Relaxed structures: SrIrIn2

The outermost plane of In on both faces of a (001) film of SrIrIn2 was replaced by Al, Ga or Cd. The film has 8 atoms in its cell. They relaxed, at the in-plane lattice that an earlier step gave it.

A (001) film of SrIrIn2, about 8 Å thick, relaxed in PBEsol:
8
Lattice="5.8489 0.0069 0 -1.5935 4.0058 0 0 0 20.1938" pbc="T T F"
In 3.406 1.355 6.616
Sr 0.613 0.244 7.972
Ir 2.052 3.136 8.103
In 3.513 1.397 9.722
In 0.742 2.615 10.472
Ir 2.204 0.877 12.09
Sr 3.642 3.769 12.222
In 0.849 2.658 13.578

A (001) film of SrIrIn2, about 8 Å thick, relaxed in r2SCAN:
8
Lattice="5.8489 0.0069 0 -1.5935 4.0058 0 0 0 20.1938" pbc="T T F"
In 3.387 1.347 6.572
Sr 0.594 0.236 7.926
Ir 2.034 3.129 8.075
In 3.502 1.393 9.715
In 0.754 2.62 10.478
Ir 2.221 0.884 12.118
Sr 3.661 3.776 12.268
In 0.868 2.665 13.622

A (001) film of SrIrIn2, about 8 Å thick, with Al for the outermost In, relaxed in PBEsol:
8
Lattice="5.8489 0.0069 0 -1.5935 4.0058 0 0 0 19.97" pbc="T T F"
Al 3.251 1.293 6.837
Sr 0.559 0.222 7.835
Ir 2.088 3.15 7.894
In 3.464 1.378 9.665
In 0.791 2.635 10.305
Ir 2.168 0.862 12.076
Sr 3.696 3.79 12.135
Al 1.005 2.72 13.133

A (001) film of SrIrIn2, about 8 Å thick, with Al for the outermost In, relaxed in r2SCAN:
8
Lattice="5.8489 0.0069 0 -1.5935 4.0058 0 0 0 19.97" pbc="T T F"
Al 3.228 1.284 6.814
Sr 0.539 0.215 7.796
Ir 2.072 3.144 7.86
In 3.448 1.372 9.657
In 0.807 2.641 10.313
Ir 2.183 0.868 12.11
Sr 3.716 3.798 12.174
Al 1.027 2.728 13.156

A (001) film of SrIrIn2, about 8 Å thick, with Ga for the outermost In, relaxed in PBEsol:
8
Lattice="5.8489 0.0069 0 -1.5935 4.0058 0 0 0 19.97" pbc="T T F"
Ga 3.284 1.307 6.848
Sr 0.588 0.234 7.787
Ir 2.109 3.159 7.914
In 3.473 1.382 9.682
In 0.782 2.631 10.288
Ir 2.146 0.854 12.056
Sr 3.667 3.779 12.183
Ga 0.971 2.706 13.122

A (001) film of SrIrIn2, about 8 Å thick, with Ga for the outermost In, relaxed in r2SCAN:
8
Lattice="5.8489 0.0069 0 -1.5935 4.0058 0 0 0 19.97" pbc="T T F"
Ga 3.269 1.3 6.829
Sr 0.57 0.227 7.732
Ir 2.093 3.153 7.886
In 3.463 1.378 9.679
In 0.792 2.635 10.291
Ir 2.162 0.86 12.084
Sr 3.685 3.786 12.238
Ga 0.986 2.712 13.141

A (001) film of SrIrIn2, about 8 Å thick, with Cd for the outermost In, relaxed in PBEsol:
8
Lattice="5.8489 0.0069 0 -1.5935 4.0058 0 0 0 19.97" pbc="T T F"
Cd 3.353 1.334 6.468
Sr 0.638 0.254 7.883
Ir 2.074 3.145 8.038
In 3.512 1.397 9.583
In 0.743 2.615 10.387
Ir 2.182 0.868 11.932
Sr 3.618 3.759 12.088
Cd 0.902 2.679 13.502

A (001) film of SrIrIn2, about 8 Å thick, with Cd for the outermost In, relaxed in r2SCAN:
8
Lattice="5.8489 0.0069 0 -1.5935 4.0058 0 0 0 19.97" pbc="T T F"
Cd 3.332 1.325 6.405
Sr 0.624 0.248 7.843
Ir 2.067 3.142 8.008
In 3.5 1.392 9.576
In 0.756 2.62 10.394
Ir 2.189 0.871 11.962
Sr 3.632 3.764 12.127
Cd 0.924 2.687 13.565
